Relaxed structures: Nb3Al

In Nb3Al, one Nb atom in 24 was replaced by Ag, Cd or Bi. All runs used one cell of 32 atoms, in which the atoms and the lattice relaxed.

Ag substituting for Nb in Nb3Al (Pm-3n), 1 in 24, relaxed in r2SCAN:
{"group": "I-4m2", "cell": {"a": 10.339, "c": 10.411}, "sites": [["Ag", "2d", 0, 0.5, 0.75], ["Al", "8i", 0, 0.2477, 0.3724], ["Al", "8i", 0, 0.2516, 0.8789], ["Nb", "2a", 0, 0, 0], ["Nb", "2b", 0, 0, 0.5], ["Nb", "2c", 0, 0.5, 0.25], ["Nb", "4e", 0, 0, 0.2408], ["Nb", "4f", 0, 0.5, 0.0123], ["Nb", "16j", 0.1211, 0.247, 0.6222], ["Nb", "16j", 0.1294, 0.2508, 0.1246]]}

Ag substituting for Nb in Nb3Al (Pm-3n), 1 in 24, relaxed in PBEsol:
{"group": "I-4m2", "cell": {"a": 10.259, "c": 10.337}, "sites": [["Ag", "2d", 0, 0.5, 0.75], ["Al", "8i", 0, 0.2483, 0.3729], ["Al", "8i", 0, 0.2512, 0.8781], ["Nb", "2a", 0, 0, 0], ["Nb", "2b", 0, 0, 0.5], ["Nb", "2c", 0, 0.5, 0.25], ["Nb", "4e", 0, 0, 0.2425], ["Nb", "4f", 0, 0.5, 0.0112], ["Nb", "16j", 0.1219, 0.2472, 0.6225], ["Nb", "16j", 0.1281, 0.2507, 0.1245]]}

Ag substituting for Nb in Nb3Al (Pm-3n), 1 in 24, relaxed in HSE06:
{"group": "I-4m2", "cell": {"a": 10.311, "c": 10.371}, "sites": [["Ag", "2d", 0, 0.5, 0.75], ["Al", "8i", 0, 0.2469, 0.3718], ["Al", "8i", 0, 0.252, 0.8798], ["Nb", "2a", 0, 0, 0], ["Nb", "2b", 0, 0, 0.5], ["Nb", "2c", 0, 0.5, 0.25], ["Nb", "4e", 0, 0, 0.2381], ["Nb", "4f", 0, 0.5, 0.0144], ["Nb", "16j", 0.1198, 0.2461, 0.6215], ["Nb", "16j", 0.1311, 0.2508, 0.1248]]}

Cd substituting for Nb in Nb3Al (Pm-3n), 1 in 24, relaxed in r2SCAN:
{"group": "I-4m2", "cell": {"a": 10.353, "c": 10.444}, "sites": [["Al", "8i", 0, 0.2475, 0.3722], ["Al", "8i", 0, 0.2492, 0.8807], ["Cd", "2d", 0, 0.5, 0.75], ["Nb", "2a", 0, 0, 0], ["Nb", "2b", 0, 0, 0.5], ["Nb", "2c", 0, 0.5, 0.25], ["Nb", "4e", 0, 0, 0.2417], ["Nb", "4f", 0, 0.5, 0.0146], ["Nb", "16j", 0.1214, 0.2466, 0.621], ["Nb", "16j", 0.1294, 0.2501, 0.1254]]}

Cd substituting for Nb in Nb3Al (Pm-3n), 1 in 24, relaxed in PBEsol:
{"group": "I-4m2", "cell": {"a": 10.272, "c": 10.371}, "sites": [["Al", "8i", 0, 0.2481, 0.3726], ["Al", "8i", 0, 0.2488, 0.8798], ["Cd", "2d", 0, 0.5, 0.75], ["Nb", "2a", 0, 0, 0], ["Nb", "2b", 0, 0, 0.5], ["Nb", "2c", 0, 0.5, 0.25], ["Nb", "4e", 0, 0, 0.2434], ["Nb", "4f", 0, 0.5, 0.0136], ["Nb", "16j", 0.1221, 0.2468, 0.6213], ["Nb", "16j", 0.1281, 0.2501, 0.1252]]}

Cd substituting for Nb in Nb3Al (Pm-3n), 1 in 24, relaxed in HSE06:
{"group": "I-4m2", "cell": {"a": 10.325, "c": 10.402}, "sites": [["Al", "8i", 0, 0.2467, 0.3717], ["Al", "8i", 0, 0.2494, 0.8818], ["Cd", "2d", 0, 0.5, 0.75], ["Nb", "2a", 0, 0, 0], ["Nb", "2b", 0, 0, 0.5], ["Nb", "2c", 0, 0.5, 0.25], ["Nb", "4e", 0, 0, 0.2389], ["Nb", "4f", 0, 0.5, 0.0163], ["Nb", "16j", 0.1202, 0.2458, 0.6202], ["Nb", "16j", 0.1313, 0.2504, 0.1257]]}

Bi substituting for Nb in Nb3Al (Pm-3n), 1 in 24, relaxed in r2SCAN:
{"group": "I-4m2", "cell": {"a": 10.42, "c": 10.432}, "sites": [["Al", "8i", 0, 0.2407, 0.8827], ["Al", "8i", 0, 0.2483, 0.3727], ["Bi", "2d", 0, 0.5, 0.75], ["Nb", "2a", 0, 0, 0], ["Nb", "2b", 0, 0, 0.5], ["Nb", "2c", 0, 0.5, 0.25], ["Nb", "4e", 0, 0, 0.2466], ["Nb", "4f", 0, 0.5, 0.0154], ["Nb", "16j", 0.1252, 0.2455, 0.6196], ["Nb", "16j", 0.129, 0.2505, 0.1248]]}

Bi substituting for Nb in Nb3Al (Pm-3n), 1 in 24, relaxed in PBEsol:
{"group": "I-4m2", "cell": {"a": 10.334, "c": 10.369}, "sites": [["Al", "8i", 0, 0.2407, 0.882], ["Al", "8i", 0, 0.2488, 0.3729], ["Bi", "2d", 0, 0.5, 0.75], ["Nb", "2a", 0, 0, 0], ["Nb", "2b", 0, 0, 0.5], ["Nb", "2c", 0, 0.5, 0.25], ["Nb", "4e", 0, 0, 0.2474], ["Nb", "4f", 0, 0.5, 0.0146], ["Nb", "16j", 0.1252, 0.2456, 0.6199], ["Nb", "16j", 0.1279, 0.2505, 0.1247]]}

Bi substituting for Nb in Nb3Al (Pm-3n), 1 in 24, relaxed in HSE06:
{"group": "I-4m2", "cell": {"a": 10.4, "c": 10.367}, "sites": [["Al", "8i", 0, 0.2407, 0.8842], ["Al", "8i", 0, 0.2473, 0.3729], ["Bi", "2d", 0, 0.5, 0.75], ["Nb", "2a", 0, 0, 0], ["Nb", "2b", 0, 0, 0.5], ["Nb", "2c", 0, 0.5, 0.25], ["Nb", "4e", 0, 0, 0.2448], ["Nb", "4f", 0, 0.5, 0.0169], ["Nb", "16j", 0.1254, 0.2452, 0.6192], ["Nb", "16j", 0.131, 0.2503, 0.1254]]}
